Computed properties of ZrTi2Ni3Si3 (P3m1)

ZrTi2Ni3Si3 was built from ZrTi2Pt3Si3 (P3m1; itself made from TiPtSi by substitution) by replacing Pt by Ni.

HSE06: hybrid DFT (our DFT code), gave the structure
r2SCAN: meta-GGA DFT (our DFT code), relaxed for itself
PET-OMat-S: machine-learned potential, relaxed for itself
rSCAN: meta-GGA DFT (GPAW), at the HSE06 geometry

Computing times, on virtual CPUs of a shared AMD EPYC server
Method | k-points | One run
HSE06 (our DFT code) | 7×7×3 | 1.7 min on 2 CPUs
r2SCAN (our DFT code) | 7×7×3 | 40 s on 1 CPU
rSCAN (GPAW) | 7×7×3 | not given
SCAN+rVV10 (VASP) | 7×7×3 | not given
PET-OMat-S | n/a | under 1 s on 1 CPU
One run is the wall time to compute the 9-atom cell from scratch, at fixed geometry with those k-points, plus any analysis of its bands, orbitals and charges, which differs between methods.

The properties listed below are for a state with no moment on Ni.

The crystal is trigonal (P3m1). Its primitive cell in extended XYZ format, in Å:
9
Lattice="-1.9818 3.4326 0 -1.9818 -3.4326 0 0 0 9.75" pbc="T T T"
Si 0 0 0.022
Si -1.982 1.144 6.604
Si -1.982 -1.144 3.148
Ti -1.982 -1.144 8.161
Ti -1.982 1.144 1.598
Zr 0 0 4.876
Ni 0 0 7.401
Ni -1.982 1.144 3.963
Ni -1.982 -1.144 0.79

Band gap (eV): HSE06 gives 1.00, r2SCAN gives 0.87, rSCAN gives 0.88
Formation energy (eV/atom): HSE06 gives −0.847, r2SCAN gives −0.830, PET-OMat-S gives −0.763
Volume per atom (Å³): HSE06 gives 14.74, r2SCAN gives 14.87, PET-OMat-S gives 15.08
Bulk modulus (GPa): PET-OMat-S gives 159
Harmonic-mean electron mass (m_e): r2SCAN gives 0.856
Harmonic-mean hole mass (m_e): r2SCAN gives 0.99
Shear modulus (GPa): PET-OMat-S gives 90
Debye temperature from elasticity (K): PET-OMat-S gives 544

In HSE06 the gap is indirect.

At 0 K, HSE06 finds no imaginary vibration at the zone centre.